Crystal record: HgSiN2 (P3m1)

The starting structure is that of BN (P6_3mc), with B replaced by equal parts of Hg and Si in one ordered arrangement.

The DFT code relaxed the cell in PBE, with the DFT code's soft PAW datasets, plane waves to 420 eV, Gaussian smearing of 0.1 eV. A copy was also relaxed with the machine-learned potential MACE-MPA-0 and r2SCAN.

Computing times, on virtual CPUs of a shared Intel Xeon (Granite Rapids) server
Method | k-points | One run
PBE | 14×14×6 | 41 s on 1 CPU
r2SCAN | 14×14×6 | 18 s on 1 CPU
MACE-MPA-0 | n/a | under 1 s on 1 CPU
One run is the wall time to compute the 4-atom cell from scratch, at fixed geometry with those k-points, plus any analysis of its bands, orbitals and charges, which differs between methods.

The density of states is a broadened average over interpolated bands, and can be 20% or more from the value at the Fermi level itself. The orbitals' densities at the program's own Fermi level add up to more than the PBE density of states. Two such values in three are over 10% too low, and some by half.

The crystal is trigonal (P3m1). Its primitive cell in extended XYZ format, in Å:
4
Lattice="0 -2.7141 1.567 0 2.7141 1.567 -5.9585 0 0" pbc="T T T"
N -4.195 0 0
N -0.525 -0.905 1.567
Si -5.834 0 0
Hg -2.853 -0.905 1.567

Formation energy (eV/atom): PBE gives 0.295, MACE-MPA-0 gives 0.145, r2SCAN gives 0.163
Volume per atom (Å³): PBE gives 12.67, MACE-MPA-0 gives 12.52, r2SCAN gives 12.31
Density of states at E_F (states/eV per atom): PBE gives 0.09, r2SCAN gives 0.06
Highest phonon at Γ (cm⁻¹): PBE gives 1021, MACE-MPA-0 gives 999

It has no band gap in PBE, and the states at the Fermi level are mainly N p.

At 0 K, PBE finds no imaginary vibration at the zone centre, though MACE-MPA-0 finds almost no stiffness against one strain. In PBE it is unstable against its elements.